Relaxed structures: Al5As4Sb

In Al5As4Sb, a fraction x of the As atoms was replaced by P. Every composition used one cell of 20 atoms with 8 of these sites, and the atoms and the lattice relaxed.

Al5As4Sb (C2/m), relaxed in PBEsol (VASP):
{"group": "C2/m", "cell": {"a": 6.486, "b": 3.722, "c": 15.985, "beta": 97.51}, "sites": [["Al", "2a", 0, 0, 0], ["Al", "4i", 0.1036, 0.5, 0.8115], ["Al", "4i", 0.2087, 0, 0.6233], ["As", "4i", 0.0957, 0, 0.2896], ["As", "4i", 0.1988, 0.5, 0.0961], ["Sb", "2d", 0, 0.5, 0.5]]}

Al5P4Sb (C2/m), relaxed in PBEsol (VASP):
{"group": "C2/m", "cell": {"a": 6.228, "b": 3.599, "c": 15.66, "beta": 97.6}, "sites": [["Al", "2a", 0, 0, 0], ["Al", "4i", 0.1056, 0.5, 0.8177], ["Al", "4i", 0.2107, 0, 0.6344], ["P", "4i", 0.0954, 0, 0.2841], ["P", "4i", 0.1984, 0.5, 0.0941], ["Sb", "2d", 0, 0.5, 0.5]]}
